Relaxed structures: Pt2Si

Shear strain was applied to Pt2Si between [1-100] and [0001]. The strain is the decrease of the right angle between them, in hundredths of a radian. Only the atoms relaxed in the strained cells.

Pt2Si (P-62m), relaxed in BEEF-vdW (VASP):
{"group": "P-62m", "cell": {"a": 6.538, "c": 3.647}, "sites": [["Pt", "3f", 0, 0.3846, 0], ["Pt", "3g", 0, 0.7259, 0.5], ["Si", "1a", 0, 0, 0], ["Si", "2d", "1/3", "2/3", 0.5]]}

Pt2Si (P-62m), +2.25% shear strain between [1-100] and [0001], relaxed in r2SCAN (VASP):
{"group": "C2", "cell": {"a": 11.223, "b": 6.479, "c": 3.615, "beta": 91.29}, "sites": [["Pt", "2a", 0, 0.3814, 0], ["Pt", "2b", 0, 0.7234, 0.5], ["Pt", "4c", 0.1381, 0.138, 0.5004], ["Pt", "4c", 0.1908, 0.8098, 0.0007], ["Si", "2a", 0, 0.9997, 0], ["Si", "4c", 0.1667, 0.4999, 0.4997]]}

Pt2Si (P-62m), +2.25% shear strain between [1-100] and [0001], relaxed in PBEsol (VASP):
{"group": "C2", "cell": {"a": 11.244, "b": 6.491, "c": 3.544, "beta": 91.29}, "sites": [["Pt", "2a", 0, 0.3824, 0], ["Pt", "2b", 0, 0.7235, 0.5], ["Pt", "4c", 0.1381, 0.138, 0.5006], ["Pt", "4c", 0.1913, 0.8092, 0.0001], ["Si", "2a", 0, 0.9997, 0], ["Si", "4c", 0.1667, 0.5, 0.4999]]}

Pt2Si (P-62m), +2.25% shear strain between [1-100] and [0001], relaxed in BEEF-vdW (VASP):
{"group": "C2", "cell": {"a": 11.327, "b": 6.539, "c": 3.647, "beta": 91.29}, "sites": [["Pt", "2a", 0, 0.3847, 0], ["Pt", "2b", 0, 0.7257, 0.5], ["Pt", "4c", 0.1369, 0.1369, 0.5], ["Pt", "4c", 0.1925, 0.8081, 0.0004], ["Si", "2a", 0, 0.9997, 0], ["Si", "4c", 0.1667, 0.4999, 0.4998]]}

Pt2Si (P-62m), +4.5% shear strain between [1-100] and [0001], relaxed in r2SCAN (VASP):
{"group": "C2", "cell": {"a": 11.225, "b": 6.479, "c": 3.615, "beta": 92.58}, "sites": [["Pt", "2a", 0, 0.3817, 0], ["Pt", "2b", 0, 0.7227, 0.5], ["Pt", "4c", 0.1378, 0.1375, 0.5008], ["Pt", "4c", 0.1914, 0.8111, 0.0012], ["Si", "2a", 0, 0.999, 0], ["Si", "4c", 0.1668, 0.4998, 0.4983]]}

Pt2Si (P-62m), +4.5% shear strain between [1-100] and [0001], relaxed in PBEsol (VASP):
{"group": "C2", "cell": {"a": 11.246, "b": 6.491, "c": 3.545, "beta": 92.58}, "sites": [["Pt", "2a", 0, 0.3827, 0], ["Pt", "2b", 0, 0.7229, 0.5], ["Pt", "4c", 0.1378, 0.1376, 0.5011], ["Pt", "4c", 0.1918, 0.8103, 0.0002], ["Si", "2a", 0, 0.999, 0], ["Si", "4c", 0.1668, 0.4999, 0.4992]]}

Pt2Si (P-62m), +4.5% shear strain between [1-100] and [0001], relaxed in BEEF-vdW (VASP):
{"group": "C2", "cell": {"a": 11.329, "b": 6.539, "c": 3.647, "beta": 92.58}, "sites": [["Pt", "2a", 0, 0.3851, 0], ["Pt", "2b", 0, 0.7252, 0.5], ["Pt", "4c", 0.1366, 0.1363, 0.5001], ["Pt", "4c", 0.1931, 0.8093, 0.0007], ["Si", "2a", 0, 0.9989, 0], ["Si", "4c", 0.1668, 0.4998, 0.499]]}

Pt2Si (P-62m), +6.75% shear strain between [1-100] and [0001], relaxed in r2SCAN (VASP):
{"group": "C2", "cell": {"a": 11.229, "b": 6.479, "c": 3.617, "beta": 93.87}, "sites": [["Pt", "2a", 0, 0.3823, 0], ["Pt", "2b", 0, 0.7217, 0.5], ["Pt", "4c", 0.1372, 0.1366, 0.5011], ["Pt", "4c", 0.1924, 0.8131, 0.0014], ["Si", "2a", 0, 0.9976, 0], ["Si", "4c", 0.1671, 0.4995, 0.4954]]}

Pt2Si (P-62m), +6.75% shear strain between [1-100] and [0001], relaxed in PBEsol (VASP):
{"group": "C2", "cell": {"a": 11.25, "b": 6.491, "c": 3.546, "beta": 93.87}, "sites": [["Pt", "2a", 0, 0.3832, 0], ["Pt", "2b", 0, 0.7219, 0.5], ["Pt", "4c", 0.1372, 0.1369, 0.5017], ["Pt", "4c", 0.1926, 0.8119, 0], ["Si", "2a", 0, 0.9976, 0], ["Si", "4c", 0.1671, 0.4999, 0.4973]]}

Pt2Si (P-62m), +6.75% shear strain between [1-100] and [0001], relaxed in BEEF-vdW (VASP):
{"group": "C2", "cell": {"a": 11.333, "b": 6.539, "c": 3.648, "beta": 93.87}, "sites": [["Pt", "2a", 0, 0.3856, 0], ["Pt", "2b", 0, 0.7243, 0.5], ["Pt", "4c", 0.1361, 0.1355, 0.5001], ["Pt", "4c", 0.1941, 0.8111, 0.0007], ["Si", "2a", 0, 0.9974, 0], ["Si", "4c", 0.167, 0.4997, 0.497]]}
